Relaxed structures: Sn2Ge2SSe7

One point defect at a time was put into Sn2Ge2SSe7: Ge-on-Se antisite (site 1 of 7); Sn interstitial. The perfect cell has 36 atoms. Its lattice was held, and the atoms relaxed.

A neutral Sn interstitial in Sn2Ge2SSe7 (P3m1), 36-atom cell, relaxed in r2SCAN+D3(BJ) (VASP):
{"group": "P31m", "cell": {"a": 6.395, "c": 24.499}, "sites": [["Ge", "1a", 0, 0, 0.5103], ["Ge", "1a", 0, 0, 0.7458], ["Ge", "2b", "1/3", "2/3", 0.5104], ["Ge", "2b", "1/3", "2/3", 0.7457], ["S", "3c", 0, 0.3336, 0.8], ["Se", "3c", 0, 0.3301, 0.3326], ["Se", "3c", 0, 0.3331, 0.5697], ["Se", "3c", 0, 0.3432, 0.0488], ["Se", "3c", 0, 0.6563, 0.1967], ["Se", "3c", 0, 0.6665, 0.4504], ["Se", "3c", 0, 0.6669, 0.687], ["Se", "3c", 0, 0.6698, 0.9131], ["Sn", "1a", 0, 0, 0.1228], ["Sn", "1a", 0, 0, 0.2666], ["Sn", "1a", 0, 0, 0.9788], ["Sn", "2b", "1/3", "2/3", 0.2682], ["Sn", "2b", "1/3", "2/3", 0.9773]]}

A neutral Sn interstitial in Sn2Ge2SSe7 (P3m1), 36-atom cell, relaxed in rev-vdW-DF2 (VASP):
{"group": "P31m", "cell": {"a": 6.481, "c": 23.677}, "sites": [["Ge", "1a", 0, 0, 0.2575], ["Ge", "1a", 0, 0, 0.4859], ["Ge", "2b", "1/3", "2/3", 0.2571], ["Ge", "2b", "1/3", "2/3", 0.4861], ["S", "3c", 0, 0.6673, 0.2006], ["Se", "3c", 0, 0.3305, 0.094], ["Se", "3c", 0, 0.3332, 0.549], ["Se", "3c", 0, 0.3337, 0.3191], ["Se", "3c", 0, 0.3461, 0.8036], ["Se", "3c", 0, 0.6541, 0.9514], ["Se", "3c", 0, 0.6665, 0.4234], ["Se", "3c", 0, 0.6695, 0.6607], ["Sn", "1a", 0, 0, 0.0249], ["Sn", "1a", 0, 0, 0.7301], ["Sn", "1a", 0, 0, 0.8775], ["Sn", "2b", "1/3", "2/3", 0.0268], ["Sn", "2b", "1/3", "2/3", 0.7283]]}
